Relaxed structures: Pd6In2SnSb

In Pd6In2SnSb, every Pd atom was replaced by Fe, Ag or Pt. Each began in the structure of Pd6In2SnSb, and the atoms and the lattice relaxed within its symmetry.

Pd6In2SnSb (P-6m2), relaxed in GAM (VASP):
{"group": "P-6m2", "cell": {"a": 4.51, "c": 11.37}, "sites": [["In", "2g", 0, 0, 0.2505], ["Pd", "1a", 0, 0, 0], ["Pd", "1b", 0, 0, 0.5], ["Pd", "2h", "1/3", "2/3", 0.1235], ["Pd", "2h", "1/3", "2/3", 0.3752], ["Sb", "1e", "2/3", "1/3", 0], ["Sn", "1f", "2/3", "1/3", 0.5]]}

Fe6In2SnSb (P-6m2), spin-polarized, relaxed in PBEsol (VASP):
{"group": "P-6m2", "cell": {"a": 4.234, "c": 10.22}, "sites": [["Fe", "1a", 0, 0, 0], ["Fe", "1b", 0, 0, 0.5], ["Fe", "2h", "1/3", "2/3", 0.1197], ["Fe", "2h", "1/3", "2/3", 0.3822], ["In", "2g", 0, 0, 0.2507], ["Sb", "1e", "2/3", "1/3", 0], ["Sn", "1f", "2/3", "1/3", 0.5]]}

Fe6In2SnSb (P-6m2), spin-polarized, relaxed in GAM (VASP):
{"group": "P-6m2", "cell": {"a": 4.356, "c": 10.68}, "sites": [["Fe", "1a", 0, 0, 0], ["Fe", "1b", 0, 0, 0.5], ["Fe", "2h", "1/3", "2/3", 0.114], ["Fe", "2h", "1/3", "2/3", 0.3865], ["In", "2g", 0, 0, 0.2506], ["Sb", "1e", "2/3", "1/3", 0], ["Sn", "1f", "2/3", "1/3", 0.5]]}

Ag6In2SnSb (P-6m2), unstable to distortion according to a learned potential, relaxed in PBEsol (VASP):
{"group": "P-6m2", "cell": {"a": 4.649, "c": 11.327}, "sites": [["Ag", "1a", 0, 0, 0], ["Ag", "1b", 0, 0, 0.5], ["Ag", "2h", "1/3", "2/3", 0.1309], ["Ag", "2h", "1/3", "2/3", 0.3735], ["In", "2g", 0, 0, 0.2515], ["Sb", "1e", "2/3", "1/3", 0], ["Sn", "1f", "2/3", "1/3", 0.5]]}

Ag6In2SnSb (P-6m2), unstable to distortion according to a learned potential, relaxed in GAM (VASP):
{"group": "P-6m2", "cell": {"a": 4.849, "c": 11.969}, "sites": [["Ag", "1a", 0, 0, 0], ["Ag", "1b", 0, 0, 0.5], ["Ag", "2h", "1/3", "2/3", 0.1279], ["Ag", "2h", "1/3", "2/3", 0.3756], ["In", "2g", 0, 0, 0.2519], ["Sb", "1e", "2/3", "1/3", 0], ["Sn", "1f", "2/3", "1/3", 0.5]]}

Pt6In2SnSb (P-6m2), unstable to distortion according to a learned potential, relaxed in PBEsol (VASP):
{"group": "P-6m2", "cell": {"a": 4.435, "c": 11.041}, "sites": [["In", "2g", 0, 0, 0.2511], ["Pt", "1a", 0, 0, 0], ["Pt", "1b", 0, 0, 0.5], ["Pt", "2h", "1/3", "2/3", 0.1286], ["Pt", "2h", "1/3", "2/3", 0.3722], ["Sb", "1e", "2/3", "1/3", 0], ["Sn", "1f", "2/3", "1/3", 0.5]]}

Pt6In2SnSb (P-6m2), unstable to distortion according to a learned potential, relaxed in GAM (VASP):
{"group": "P-6m2", "cell": {"a": 4.502, "c": 11.333}, "sites": [["In", "2g", 0, 0, 0.2508], ["Pt", "1a", 0, 0, 0], ["Pt", "1b", 0, 0, 0.5], ["Pt", "2h", "1/3", "2/3", 0.1264], ["Pt", "2h", "1/3", "2/3", 0.373], ["Sb", "1e", "2/3", "1/3", 0], ["Sn", "1f", "2/3", "1/3", 0.5]]}

Fe6In2SnSb (P-6m2), held on the lattice of Pd6In2SnSb, spin-polarized, relaxed in r2SCAN (VASP):
{"group": "P-6m2", "cell": {"a": 4.428, "c": 11.124}, "sites": [["Fe", "1a", 0, 0, 0], ["Fe", "1b", 0, 0, 0.5], ["Fe", "2h", "1/3", "2/3", 0.1092], ["Fe", "2h", "1/3", "2/3", 0.3931], ["In", "2g", 0, 0, 0.2519], ["Sb", "1e", "2/3", "1/3", 0], ["Sn", "1f", "2/3", "1/3", 0.5]]}

Fe6In2SnSb (P-6m2), held on the lattice of Pd6In2SnSb, spin-polarized, relaxed in PBEsol (VASP):
{"group": "P-6m2", "cell": {"a": 4.398, "c": 11.012}, "sites": [["Fe", "1a", 0, 0, 0], ["Fe", "1b", 0, 0, 0.5], ["Fe", "2h", "1/3", "2/3", 0.1081], ["Fe", "2h", "1/3", "2/3", 0.3931], ["In", "2g", 0, 0, 0.2515], ["Sb", "1e", "2/3", "1/3", 0], ["Sn", "1f", "2/3", "1/3", 0.5]]}

Fe6In2SnSb (P-6m2), held on the lattice of Pd6In2SnSb, spin-polarized, relaxed in GAM (VASP):
{"group": "P-6m2", "cell": {"a": 4.509, "c": 11.372}, "sites": [["Fe", "1a", 0, 0, 0], ["Fe", "1b", 0, 0, 0.5], ["Fe", "2h", "1/3", "2/3", 0.1081], ["Fe", "2h", "1/3", "2/3", 0.3929], ["In", "2g", 0, 0, 0.2513], ["Sb", "1e", "2/3", "1/3", 0], ["Sn", "1f", "2/3", "1/3", 0.5]]}
